Relaxed structures: CuB4O7

In CuB4O7, one B atom in 16 (site 2 of 2) was replaced by Al, Si or Ge. All runs used one cell of 48 atoms, in which the atoms and the lattice relaxed.

CuB4O7 (Cmcm), spin-polarized, relaxed in r2SCAN:
{"group": "Cmcm", "cell": {"a": 10.8, "b": 6.476, "c": 5.108}, "sites": [["B", "8e", 0.2031, 0, 0], ["B", "8g", 0.1139, 0.3131, 0.75], ["Cu", "4c", 0, 0.221, 0.25], ["O", "4c", 0, 0.424, 0.75], ["O", "8g", 0.2205, 0.4774, 0.75], ["O", "16h", 0.127, 0.1834, 0.5201]]}

CuB4O7 (Cmcm), spin-polarized, relaxed in PBEsol:
{"group": "Cmcm", "cell": {"a": 10.793, "b": 6.477, "c": 5.106}, "sites": [["B", "8e", 0.203, 0, 0], ["B", "8g", 0.1137, 0.3142, 0.75], ["Cu", "4c", 0, 0.2196, 0.25], ["O", "4c", 0, 0.4257, 0.75], ["O", "8g", 0.2205, 0.4781, 0.75], ["O", "16h", 0.1268, 0.184, 0.5197]]}

Al substituting for B (site 2 of 2) in CuB4O7 (Cmcm), 1 in 16, spin-polarized, relaxed in r2SCAN:
48
Lattice="0.0092 -6.5323 0 -5.4891 3.2738 -5.1307 5.4891 -3.2738 -5.1307" pbc="T T T"
Cu 0.008 -5.083 -8.979
O 0.021 -2.78 -8.979
B -1.218 -2.074 -8.979
B 1.255 -2.05 -8.979
O -1.337 -1.227 -7.787
O 1.39 -1.209 -7.8
B 2.203 -6.54 -7.694
B -2.15 -0.044 -7.682
O 1.366 -5.352 -7.565
O -1.371 -5.342 -7.581
O 3.097 -6.657 -6.445
B -1.228 -4.487 -6.4
B 1.251 -4.482 -6.412
O 0.013 -3.771 -6.414
O -2.392 -3.384 -6.382
O 2.449 -3.422 -6.408
Cu -0.007 -1.4 -6.429
O -3.041 -0.148 -6.419
O -4.123 -2.078 -5.262
O 4.118 -8.616 -5.246
B 2.248 -6.467 -5.175
O -1.377 -5.342 -5.232
O 1.443 -5.261 -5.215
O 1.374 -1.061 -5.151
B -3.286 -3.266 -5.133
B 3.339 -3.318 -5.145
B -2.226 0.002 -5.128
O 4.152 -4.501 -5.039
O -1.42 -1.198 -5.018
O -4.099 2.064 -5.027
O 3.082 -6.37 -3.848
Cu 0.008 -5.127 -3.848
O 2.575 -3.245 -3.848
O -2.533 -3.086 -3.848
O -0.245 -2.926 -3.848
B -1.366 -2.085 -3.848
Al 1.237 -2.14 -3.848
O -3.064 0.163 -3.848
O -1.42 -1.198 -2.678
B -2.226 0.002 -2.568
B 2.248 -6.467 -2.521
O -1.377 -5.342 -2.464
O 1.443 -5.261 -2.481
O 1.374 -1.061 -2.545
B -1.228 -4.487 -1.296
B 1.251 -4.482 -1.285
O 0.013 -3.771 -1.282
Cu -0.007 -1.4 -1.267

Al substituting for B (site 2 of 2) in CuB4O7 (Cmcm), 1 in 16, spin-polarized, relaxed in PBEsol:
48
Lattice="0.0084 -6.5366 0 -5.4862 3.2753 -5.1261 5.4862 -3.2753 -5.1261" pbc="T T T"
Cu 0.007 -5.094 -8.971
O 0.022 -2.793 -8.971
B -1.214 -2.08 -8.971
B 1.253 -2.058 -8.971
O -1.334 -1.233 -7.777
O 1.389 -1.215 -7.789
B 2.199 -6.544 -7.685
B -2.147 -0.045 -7.674
O 1.361 -5.354 -7.559
O -1.371 -5.342 -7.576
O 3.097 -6.657 -6.439
B -1.227 -4.483 -6.394
B 1.249 -4.477 -6.405
O 0.013 -3.764 -6.408
O -2.39 -3.381 -6.376
O 2.447 -3.42 -6.402
Cu -0.006 -1.392 -6.422
O -3.039 -0.145 -6.413
O -4.125 -2.079 -5.257
O 4.115 -8.618 -5.239
B 2.248 -6.468 -5.168
O -1.376 -5.344 -5.226
O 1.444 -5.258 -5.206
B -3.287 -3.269 -5.13
B 3.339 -3.32 -5.141
O 1.372 -1.059 -5.149
B -2.224 0.002 -5.123
O 4.152 -4.508 -5.038
O -1.419 -1.203 -5.015
O -4.097 2.06 -5.026
O 3.081 -6.378 -3.845
Cu 0.008 -5.137 -3.845
O 2.577 -3.255 -3.845
O -2.536 -3.094 -3.845
O -0.253 -2.944 -3.845
B -1.367 -2.093 -3.845
Al 1.229 -2.148 -3.845
O -3.063 0.158 -3.845
O -1.419 -1.203 -2.674
B -2.224 0.002 -2.566
B 2.248 -6.468 -2.521
O -1.376 -5.344 -2.464
O 1.444 -5.258 -2.483
O 1.372 -1.059 -2.54
B -1.227 -4.483 -1.296
B 1.249 -4.477 -1.284
O 0.013 -3.764 -1.281
Cu -0.006 -1.392 -1.267

Si substituting for B (site 2 of 2) in CuB4O7 (Cmcm), 1 in 16, spin-polarized, relaxed in r2SCAN:
48
Lattice="0.0102 -6.5465 0 -5.4749 3.2817 -5.161 5.4749 -3.2817 -5.161" pbc="T T T"
Cu 0.01 -5.073 -9.032
O 0.014 -2.741 -9.032
B -1.223 -2.036 -9.032
B 1.259 -2.025 -9.032
O -1.382 -1.206 -7.851
O 1.408 -1.199 -7.852
B 2.21 -6.55 -7.74
B -2.164 -0.029 -7.681
O -1.394 -5.359 -7.617
O 1.39 -5.365 -7.614
O 3.093 -6.685 -6.465
B 1.254 -4.524 -6.455
O 2.427 -3.435 -6.453
Cu -0.025 -1.478 -6.487
B -1.232 -4.52 -6.437
O 0.014 -3.809 -6.441
O -2.382 -3.404 -6.438
O -3.048 -0.153 -6.45
O 4.08 -8.64 -5.285
O -1.392 -5.354 -5.268
O 1.446 -5.319 -5.263
O -4.085 -2.083 -5.289
B 2.282 -6.478 -5.2
B -3.265 -3.269 -5.162
B 3.311 -3.31 -5.221
O 4.093 -4.487 -5.052
O 1.408 -1.118 -5.136
B -2.232 0.011 -5.149
O -1.425 -1.189 -5.04
O -4.067 2.082 -5.05
O 3.087 -6.384 -3.871
Cu 0.006 -5.161 -3.871
O 2.47 -3.19 -3.871
O -2.468 -3.089 -3.871
O -0.146 -2.824 -3.871
Si 1.255 -2.083 -3.871
B -1.373 -2.03 -3.871
O -3.066 0.169 -3.871
O -1.425 -1.189 -2.701
O 1.408 -1.118 -2.606
B -2.232 0.011 -2.592
B 2.282 -6.478 -2.542
O -1.392 -5.354 -2.474
O 1.446 -5.319 -2.478
B -1.232 -4.52 -1.305
B 1.254 -4.524 -1.287
O 0.014 -3.809 -1.301
Cu -0.025 -1.478 -1.255

Si substituting for B (site 2 of 2) in CuB4O7 (Cmcm), 1 in 16, spin-polarized, relaxed in PBEsol:
48
Lattice="0.0084 -6.5463 0 -5.469 3.2801 -5.1563 5.469 -3.2801 -5.1563" pbc="T T T"
Cu 0.008 -5.079 -9.023
O 0.014 -2.757 -9.023
B -1.22 -2.045 -9.023
B 1.257 -2.033 -9.023
O -1.377 -1.212 -7.841
O 1.402 -1.204 -7.842
B 2.203 -6.55 -7.733
B -2.16 -0.029 -7.678
O -1.392 -5.354 -7.614
O 1.384 -5.36 -7.61
O 3.088 -6.68 -6.461
Cu -0.026 -1.479 -6.479
B -1.231 -4.512 -6.431
B 1.251 -4.513 -6.45
O 0.013 -3.794 -6.435
O -2.381 -3.4 -6.43
O 2.424 -3.429 -6.447
O -3.045 -0.149 -6.444
O 4.077 -8.634 -5.276
O -1.387 -5.352 -5.261
O 1.441 -5.311 -5.255
O -4.085 -2.079 -5.281
B 2.277 -6.475 -5.194
B -3.266 -3.27 -5.158
B 3.309 -3.309 -5.213
O 4.092 -4.492 -5.05
O 1.401 -1.116 -5.138
B -2.228 0.01 -5.145
O -1.42 -1.194 -5.038
O -4.067 2.076 -5.049
O 3.081 -6.389 -3.867
Cu 0.006 -5.168 -3.867
O 2.473 -3.197 -3.867
O -2.47 -3.096 -3.867
O -0.153 -2.843 -3.867
Si 1.248 -2.085 -3.867
B -1.372 -2.038 -3.867
O -3.061 0.164 -3.867
O -1.42 -1.194 -2.696
O 1.401 -1.116 -2.596
B -2.228 0.01 -2.589
B 2.277 -6.475 -2.541
O -1.387 -5.352 -2.473
O 1.441 -5.311 -2.479
B -1.231 -4.512 -1.303
B 1.251 -4.513 -1.285
O 0.013 -3.794 -1.299
Cu -0.026 -1.479 -1.255

Ge substituting for B (site 2 of 2) in CuB4O7 (Cmcm), 1 in 16, spin-polarized, relaxed in r2SCAN:
48
Lattice="0.0144 -6.5689 0 -5.5058 3.2964 -5.1708 5.5058 -3.2964 -5.1708" pbc="T T T"
Cu 0.013 -5.085 -9.049
O 0.024 -2.754 -9.049
B -1.213 -2.05 -9.049
B 1.272 -2.034 -9.049
O -1.366 -1.219 -7.862
O 1.419 -1.208 -7.869
B 2.215 -6.574 -7.753
B -2.153 -0.041 -7.697
O -1.399 -5.377 -7.63
O 1.388 -5.392 -7.615
O 3.122 -6.698 -6.487
B 1.263 -4.539 -6.466
O 0.021 -3.825 -6.453
O 2.453 -3.451 -6.463
Cu -0.026 -1.461 -6.51
O -3.053 -0.155 -6.464
B -1.23 -4.536 -6.446
O -2.383 -3.402 -6.44
O 4.106 -8.673 -5.297
O -1.393 -5.375 -5.279
O 1.476 -5.311 -5.267
O -4.118 -2.096 -5.312
B 2.305 -6.477 -5.221
B -3.291 -3.277 -5.174
B 3.353 -3.337 -5.23
O 1.397 -1.067 -5.213
B -2.241 0.014 -5.16
O 4.139 -4.516 -5.065
O -4.087 2.088 -5.058
O -1.436 -1.191 -5.045
O 3.106 -6.408 -3.878
Cu 0.014 -5.194 -3.878
O 2.55 -3.273 -3.878
O -2.522 -3.082 -3.878
O -0.253 -2.92 -3.878
Ge 1.24 -2.119 -3.878
B -1.42 -2.044 -3.878
O -3.079 0.175 -3.878
O -1.436 -1.191 -2.711
B -2.241 0.014 -2.596
B 2.305 -6.477 -2.535
O -1.393 -5.375 -2.477
O 1.476 -5.311 -2.489
O 1.397 -1.067 -2.543
B -1.23 -4.536 -1.311
B 1.263 -4.539 -1.291
O 0.021 -3.825 -1.303
Cu -0.026 -1.461 -1.247

Ge substituting for B (site 2 of 2) in CuB4O7 (Cmcm), 1 in 16, spin-polarized, relaxed in PBEsol:
48
Lattice="0.0136 -6.5703 0 -5.5007 3.2964 -5.1646 5.5007 -3.2964 -5.1646" pbc="T T T"
Cu 0.011 -5.098 -9.038
O 0.025 -2.768 -9.038
B -1.209 -2.058 -9.038
B 1.27 -2.043 -9.038
O 1.415 -1.214 -7.856
O -1.362 -1.226 -7.849
B 2.21 -6.576 -7.742
B -2.151 -0.041 -7.69
O -1.397 -5.374 -7.624
O 1.382 -5.391 -7.609
O 3.12 -6.694 -6.48
B 1.261 -4.531 -6.458
O 2.45 -3.448 -6.455
Cu -0.026 -1.455 -6.501
O -3.051 -0.152 -6.456
B -1.229 -4.53 -6.439
O 0.02 -3.814 -6.446
O -2.381 -3.398 -6.431
O 4.104 -8.67 -5.288
O -1.389 -5.373 -5.271
O 1.472 -5.306 -5.256
O -4.119 -2.094 -5.303
B 2.303 -6.475 -5.212
B -3.29 -3.279 -5.17
B 3.35 -3.337 -5.221
O 1.392 -1.065 -5.215
B -2.237 0.014 -5.154
O 4.139 -4.522 -5.062
O -4.085 2.083 -5.055
O -1.431 -1.194 -5.042
O 3.103 -6.414 -3.873
Cu 0.014 -5.201 -3.873
O 2.552 -3.283 -3.873
O -2.523 -3.088 -3.873
O -0.261 -2.94 -3.873
B -1.418 -2.05 -3.873
Ge 1.231 -2.121 -3.873
O -3.075 0.17 -3.873
O -1.431 -1.194 -2.705
B -2.237 0.014 -2.593
B 2.303 -6.475 -2.535
O -1.389 -5.373 -2.476
O 1.472 -5.306 -2.491
O 1.392 -1.065 -2.532
B -1.229 -4.53 -1.308
B 1.261 -4.531 -1.289
O 0.02 -3.814 -1.301
Cu -0.026 -1.455 -1.246
